Crystal record: Cs2K2Ta3BiO12 (Fmmm)

Cs2K2Ta3BiO12 was built from K4Ta3BiO12 (Im-3m) by replacing 50% of the K by Cs in an ordered pattern.

We optimised the atoms and lattice with plane-wave r2SCAN in VASP, keeping the symmetry. We then ran the hybrid HSE06 (VASP) on the result. For comparison we relaxed it with PBEsol (VASP) and the machine-learned potential MACE-MPA-0.

Computing times, on virtual CPUs of a shared Intel Xeon server
Method | k-points | One run
r2SCAN (VASP) | 5×5×5 | not given
r2SCAN (GPAW) | 5×5×5 | 44 min on 8 CPUs
PBEsol (VASP) | 5×5×5 | not given
OFR2 (VASP) | 5×5×5 | not given
HSE06 (VASP) | 3×3×3 | not given
MACE-MPA-0 | n/a | under 1 s on 1 CPU
One run is the wall time to compute the 20-atom cell from scratch, at fixed geometry with those k-points, plus any analysis of its bands, orbitals and charges, which differs between methods.

A machine-learned potential finds that this structure, once disturbed, distorts and gains at least 11 meV per atom. Spin-orbit coupling is left out of the properties listed below, though the crystal holds Bi.

data_Cs2K2Ta3BiO12
_symmetry_space_group_name_H-M 'Fmmm'
_symmetry_Int_Tables_number 69
_cell_length_a 8.184
_cell_length_b 11.561
_cell_length_c 11.632
_cell_angle_alpha 90
_cell_angle_beta 90
_cell_angle_gamma 90
loop_
_atom_site_label
_atom_site_fract_x
_atom_site_fract_y
_atom_site_fract_z
O1 0 0.123 0.373
O2 0.25 0.25 0.25
O3 0 0.1247 0.1338
O4 0.2585 0 0
Cs1 0.25 0.25 0
K1 0.25 0 0.25
Ta1 0 0.25 0.25
Ta2 0 0 0.5
Bi1 0 0 0

Property | r2SCAN | HSE06 | PBEsol | MACE-MPA-0
Band gap (eV) | 0.46 | 1.38 | 0.12 | n/a
Formation energy (eV/atom) | −2.383 | n/a | −2.253 | −2.292
Volume per atom (Å³) | 13.76 | n/a | 13.65 | 14.35
Bulk modulus (GPa) | n/a | n/a | n/a | 116

In r2SCAN the gap is indirect; the valence edge is mainly O p; the conduction edge is mainly O p, Bi s and Ta d. In GPAW, r2SCAN gives a band gap of 0.59 eV.

At 0 K, MACE-MPA-0 finds it unstable, with imaginary vibration at the zone centre (down to 186i cm⁻¹).